Hexagonal CaAgBi from first principles

This crystal was derived from BaAgSb (P-6m2) by replacing Ba by Ca, then replacing Sb by Bi.

Method
We optimised the atoms and lattice with plane-wave r2SCAN in VASP, keeping the symmetry. For comparison we relaxed it with PBEsol (VASP), the machine-learned potential PET-OMat-S and GAM (VASP).

Computing times, on virtual CPUs of a shared Intel Xeon server
Method | k-points | One run
r2SCAN (VASP) | 8×8×3 | not given
r2SCAN (GPAW) | 8×8×3 | 10 min on 8 CPUs
PBEsol (VASP) | 8×8×3 | not given
GAM (VASP) | 8×8×3 | not given
SCAN (VASP) | 8×8×3 | not given
HSE06 (VASP) | 8×8×4 | not given
PET-OMat-S | n/a | under 1 s on 1 CPU
One run is the wall time to compute the 9-atom cell from scratch, at fixed geometry with those k-points, plus any analysis of its bands, orbitals and charges, which differs between methods. HSE06 (VASP) takes its exact exchange from every second k-point along each axis.

A machine-learned potential finds that this structure, once disturbed, distorts and gains at least 12 meV per atom. GAM is a nonseparable gradient functional of the Minnesota family, made for molecules, including those with transition metals. The density of states is a broadened average over interpolated bands, and can be 20% or more from the value at the Fermi level itself.

Structure
{"space_group": "P-6m2 (No. 187)", "abc_angstrom": [4.812, 4.812, 12.346], "angles": [90, 90, 120], "sites": [["Ag", "1d", 0.3333, 0.6667, 0.5], ["Ag", "2i", 0.6667, 0.3333, 0.1429], ["Bi", "1f", 0.6667, 0.3333, 0.5], ["Bi", "2h", 0.3333, 0.6667, 0.181], ["Ca", "1a", 0, 0, 0], ["Ca", "2g", 0, 0, 0.3353]]}

Properties
Formation energy (eV/atom): r2SCAN gives −0.591, PBEsol gives −0.524, PET-OMat-S gives −0.496, GAM gives −0.228
Volume per atom (Å³): r2SCAN gives 27.51, PBEsol gives 26.14, PET-OMat-S gives 27.84, GAM gives 29.04
Bulk modulus (GPa): PET-OMat-S gives 38
Density of states at E_F (states/eV per atom): r2SCAN gives 0.18, PBEsol gives 0.31, GAM gives 0.46

It has no band gap in r2SCAN. It has none in HSE06 either.

Experiment
A sample of this composition has been made, with a cell that fits P63mc (Świątek, 2025).

Stability
At 0 K, PET-OMat-S finds it unstable, with imaginary vibration at the zone centre (down to 51i cm⁻¹).